Relaxed structures: Sn2PbSi

A uniaxial stress strained Sn2PbSi along [0001]. Positive strain is tensile. Indices refer to the conventional cell of the ordered crystal (P-6m2). The atoms and the rest of the lattice relaxed, so that the only stress is the imposed one.

Sn2PbSi (P-6m2), relaxed in HSEsol (our DFT code):
{"group": "P-6m2", "cell": {"a": 4.428, "c": 14.742}, "sites": [["Pb", "2g", 0, 0, 0.1717], ["Si", "2i", "2/3", "1/3", 0.4193], ["Sn", "2g", 0, 0, 0.3658], ["Sn", "2h", "1/3", "2/3", 0.0947]]}

Sn2PbSi (P-6m2), -1% uniaxial strain along [0001], relaxed in r2SCAN (our DFT code):
{"group": "P-6m2", "cell": {"a": 4.492, "c": 14.787}, "sites": [["Pb", "2g", 0, 0, 0.1726], ["Si", "2i", "2/3", "1/3", 0.4193], ["Sn", "2g", 0, 0, 0.368], ["Sn", "2h", "1/3", "2/3", 0.095]]}

Sn2PbSi (P-6m2), -1% uniaxial strain along [0001], relaxed in PBEsol (our DFT code):
{"group": "P-6m2", "cell": {"a": 4.471, "c": 14.728}, "sites": [["Pb", "2g", 0, 0, 0.1737], ["Si", "2i", "2/3", "1/3", 0.4192], ["Sn", "2g", 0, 0, 0.3693], ["Sn", "2h", "1/3", "2/3", 0.095]]}

Sn2PbSi (P-6m2), -1% uniaxial strain along [0001], relaxed in r2SCAN+SOC (our DFT code):
{"group": "P-6m2", "cell": {"a": 4.488, "c": 14.761}, "sites": [["Pb", "2g", 0, 0, 0.1727], ["Si", "2i", "2/3", "1/3", 0.4191], ["Sn", "2g", 0, 0, 0.368], ["Sn", "2h", "1/3", "2/3", 0.0954]]}

Sn2PbSi (P-6m2), -1% uniaxial strain along [0001], relaxed in HSE06 (our DFT code):
{"group": "P-6m2", "cell": {"a": 4.483, "c": 14.739}, "sites": [["Pb", "2g", 0, 0, 0.1709], ["Si", "2i", "2/3", "1/3", 0.419], ["Sn", "2g", 0, 0, 0.366], ["Sn", "2h", "1/3", "2/3", 0.0954]]}

Sn2PbSi (P-6m2), -2% uniaxial strain along [0001], relaxed in r2SCAN (our DFT code):
{"group": "P-6m2", "cell": {"a": 4.503, "c": 14.638}, "sites": [["Pb", "2g", 0, 0, 0.1721], ["Si", "2i", "2/3", "1/3", 0.4187], ["Sn", "2g", 0, 0, 0.3683], ["Sn", "2h", "1/3", "2/3", 0.0955]]}

Sn2PbSi (P-6m2), -2% uniaxial strain along [0001], relaxed in PBEsol (our DFT code):
{"group": "P-6m2", "cell": {"a": 4.482, "c": 14.579}, "sites": [["Pb", "2g", 0, 0, 0.1731], ["Si", "2i", "2/3", "1/3", 0.4186], ["Sn", "2g", 0, 0, 0.3697], ["Sn", "2h", "1/3", "2/3", 0.0956]]}

Sn2PbSi (P-6m2), -2% uniaxial strain along [0001], relaxed in r2SCAN+SOC (our DFT code):
{"group": "P-6m2", "cell": {"a": 4.499, "c": 14.612}, "sites": [["Pb", "2g", 0, 0, 0.1721], ["Si", "2i", "2/3", "1/3", 0.4185], ["Sn", "2g", 0, 0, 0.3683], ["Sn", "2h", "1/3", "2/3", 0.0959]]}

Sn2PbSi (P-6m2), -2% uniaxial strain along [0001], relaxed in HSE06 (our DFT code):
{"group": "P-6m2", "cell": {"a": 4.493, "c": 14.59}, "sites": [["Pb", "2g", 0, 0, 0.1704], ["Si", "2i", "2/3", "1/3", 0.4185], ["Sn", "2g", 0, 0, 0.3664], ["Sn", "2h", "1/3", "2/3", 0.0959]]}

Sn2PbSi (P-6m2), -3% uniaxial strain along [0001], relaxed in r2SCAN (our DFT code):
{"group": "P-6m2", "cell": {"a": 4.513, "c": 14.489}, "sites": [["Pb", "2g", 0, 0, 0.1714], ["Si", "2i", "2/3", "1/3", 0.418], ["Sn", "2g", 0, 0, 0.3686], ["Sn", "2h", "1/3", "2/3", 0.0961]]}

Sn2PbSi (P-6m2), -3% uniaxial strain along [0001], relaxed in PBEsol (our DFT code):
{"group": "P-6m2", "cell": {"a": 4.494, "c": 14.431}, "sites": [["Pb", "2g", 0, 0, 0.1726], ["Si", "2i", "2/3", "1/3", 0.4179], ["Sn", "2g", 0, 0, 0.3703], ["Sn", "2h", "1/3", "2/3", 0.0962]]}

Sn2PbSi (P-6m2), -3% uniaxial strain along [0001], relaxed in r2SCAN+SOC (our DFT code):
{"group": "P-6m2", "cell": {"a": 4.509, "c": 14.463}, "sites": [["Pb", "2g", 0, 0, 0.1714], ["Si", "2i", "2/3", "1/3", 0.4178], ["Sn", "2g", 0, 0, 0.3685], ["Sn", "2h", "1/3", "2/3", 0.0964]]}

Sn2PbSi (P-6m2), -3% uniaxial strain along [0001], relaxed in HSE06 (our DFT code):
{"group": "P-6m2", "cell": {"a": 4.504, "c": 14.441}, "sites": [["Pb", "2g", 0, 0, 0.1699], ["Si", "2i", "2/3", "1/3", 0.4179], ["Sn", "2g", 0, 0, 0.3669], ["Sn", "2h", "1/3", "2/3", 0.0964]]}

Sn2PbSi (P-6m2), -3% uniaxial strain along [0001], relaxed in HSEsol (our DFT code):
{"group": "P-6m2", "cell": {"a": 4.459, "c": 14.302}, "sites": [["Pb", "2g", 0, 0, 0.1699], ["Si", "2i", "2/3", "1/3", 0.4175], ["Sn", "2g", 0, 0, 0.3666], ["Sn", "2h", "1/3", "2/3", 0.0963]]}

Sn2PbSi (P-6m2), -3% uniaxial strain along [0001], relaxed in LDA (CP2K):
{"group": "P-6m2", "cell": {"a": 4.406, "c": 14.09}, "sites": [["Pb", "2g", 0, 0, 0.1695], ["Si", "2i", "2/3", "1/3", 0.4167], ["Sn", "2g", 0, 0, 0.3662], ["Sn", "2h", "1/3", "2/3", 0.0967]]}

Sn2PbSi (P-6m2), -3% uniaxial strain along [0001], other dimensions held, relaxed in r2SCAN (our DFT code):
{"group": "P-6m2", "cell": {"a": 4.481, "c": 14.489}, "sites": [["Pb", "2g", 0, 0, 0.172], ["Si", "2i", "2/3", "1/3", 0.4182], ["Sn", "2g", 0, 0, 0.3686], ["Sn", "2h", "1/3", "2/3", 0.0957]]}

Sn2PbSi (P-6m2), -3% uniaxial strain along [0001], other dimensions held, relaxed in PBEsol (our DFT code):
{"group": "P-6m2", "cell": {"a": 4.459, "c": 14.431}, "sites": [["Pb", "2g", 0, 0, 0.1733], ["Si", "2i", "2/3", "1/3", 0.4181], ["Sn", "2g", 0, 0, 0.3703], ["Sn", "2h", "1/3", "2/3", 0.0958]]}

Sn2PbSi (P-6m2), -3% uniaxial strain along [0001], other dimensions held, relaxed in r2SCAN+SOC (our DFT code):
{"group": "P-6m2", "cell": {"a": 4.477, "c": 14.463}, "sites": [["Pb", "2g", 0, 0, 0.172], ["Si", "2i", "2/3", "1/3", 0.418], ["Sn", "2g", 0, 0, 0.3685], ["Sn", "2h", "1/3", "2/3", 0.0961]]}

Sn2PbSi (P-6m2), -3% uniaxial strain along [0001], other dimensions held, relaxed in HSE06 (our DFT code):
{"group": "P-6m2", "cell": {"a": 4.473, "c": 14.441}, "sites": [["Pb", "2g", 0, 0, 0.1703], ["Si", "2i", "2/3", "1/3", 0.418], ["Sn", "2g", 0, 0, 0.3667], ["Sn", "2h", "1/3", "2/3", 0.0961]]}
